Orthorhombic Sr2Pb2SiGe from first principles

Sr2Pb2SiGe was derived from SrCaGe (P4/nmm) by replacing 50% of the Ge by Si in an ordered pattern, then replacing Ca by Pb.

How was it computed?
GPAW relaxed the cell in PBEsol, with GPAW's PBE PAW data sets, plane waves to 550 eV, Gaussian smearing of 0.1 eV. That geometry also served for r2SCAN (VASP) and TASK (VASP). A copy was also relaxed with the machine-learned potential MACE-MPA-0.

Computing times, on virtual CPUs of a shared Intel Xeon server
Method | k-points | One run
PBEsol (GPAW) | 5×5×5 | 5.6 min on 8 CPUs
r2SCAN (VASP) | 5×5×5 | not given
TASK (VASP) | 5×5×5 | not given
HSE06 (VASP) | 3×3×3 | not given
MACE-MPA-0 | n/a | under 1 s on 1 CPU
One run is the wall time to compute the 12-atom cell from scratch, at fixed geometry with those k-points, plus any analysis of its bands, orbitals and charges, which differs between methods.

A machine-learned potential finds that this structure, once disturbed, distorts and gains at least 30 meV per atom. TASK is a meta-GGA for band gaps, whose exchange depends strongly on the kinetic energy density, with LDA correlation. The density of states is a broadened average over interpolated bands, and can be 20% or more from the value at the Fermi level itself.

Where are the atoms?
data_Sr2Pb2SiGe
_symmetry_space_group_name_H-M 'Imma'
_symmetry_Int_Tables_number 74
_cell_length_a 6.679
_cell_length_b 6.682
_cell_length_c 15.834
_cell_angle_alpha 90
_cell_angle_beta 90
_cell_angle_gamma 90
loop_
_atom_site_label
_atom_site_fract_x
_atom_site_fract_y
_atom_site_fract_z
Pb1 0.25 0.0015 0.75
Si1 0 0.25 0.3715
Ge1 0 0.75 0.1196
Sr1 0 0.25 0.5758
Sr2 0 0.25 0.08

What does the calculation predict?
Method | Formation energy (eV/atom) | Volume per atom (Å³) | Density of states within 0.4 eV of E_F (states/eV per atom)
PBEsol | −0.192 | 29.44 | 0.65
MACE-MPA-0 | −0.202 | 30.89 | n/a
r2SCAN | n/a | n/a | 0.59
TASK | n/a | n/a | 0.49

It has no band gap in PBEsol.

What is known of its stability?
At 0 K, MACE-MPA-0 finds almost no stiffness against one strain.